Crystal record: Zr3NO (R-3)

The starting structure is a calculated one from the Alexandria database (agm005796498).

Our DFT code relaxed the cell in r2SCAN, with our DFT code's soft PAW datasets, plane waves to 500 eV, Gaussian smearing of 0.1 eV. That geometry also served for the hybrid HSE06 (our DFT code). A copy was also relaxed with PBEsol (our DFT code) and the machine-learned potential MACE-MPA-0.

Computing times, on virtual CPUs of a shared AMD EPYC server
Method | k-points | One run
r2SCAN (our DFT code) | 7×7×7 | 71 s on 1 CPU
r2SCAN (VASP) | 7×7×7 | not given
PBEsol (our DFT code) | 7×7×7 | 37 s on 1 CPU
r2SCAN (our DFT code, second run) | 7×7×7 | 42 s on 1 CPU
HSE06 (our DFT code) | 7×7×7 | 66 s on 8 CPUs
HISS (our DFT code) | 7×7×7 | 55 s on 8 CPUs
MACE-MPA-0 | n/a | under 1 s on 1 CPU
One run is the wall time to compute the 10-atom cell from scratch, at fixed geometry with those k-points, plus any analysis of its bands, orbitals and charges, which differs between methods.

HSE06 tends to make a metal's bands too wide and its moments too large, so a GGA is often nearer to measurement. The density of states is a broadened average over interpolated bands, and can be 20% or more from the value at the Fermi level itself.

{"space_group": "R-3 (No. 148, hexagonal axes)", "abc_angstrom": [5.641, 5.641, 15.703], "angles": [90, 90, 120], "sites": [["N", "6c", 0, 0, 0.1629], ["O", "6c", 0, 0, 0.3386], ["Zr", "18f", 0.3367, 0.0072, 0.0849]]}

Formation energy (eV/atom): r2SCAN gives −1.961, PBEsol gives −1.927, MACE-MPA-0 gives −1.793
Volume per atom (Å³): r2SCAN gives 14.42, PBEsol gives 14.05, MACE-MPA-0 gives 14.75
Bulk modulus (GPa): PBEsol gives 200, MACE-MPA-0 gives 188
Density of states at E_F (states/eV per atom): r2SCAN gives 0.46, HSE06 gives 0.38, PBEsol gives 0.49
Shear modulus (GPa): PBEsol gives 114, MACE-MPA-0 gives 85
Debye temperature from elasticity (K): PBEsol gives 547, MACE-MPA-0 gives 478
Highest phonon at Γ (cm⁻¹): PBEsol gives 523, MACE-MPA-0 gives 495

It has no band gap in r2SCAN, and the states at the Fermi level are mainly Zr d. It has none in HSE06 or HISS either.

At 0 K, PBEsol finds no imaginary vibration at the zone centre.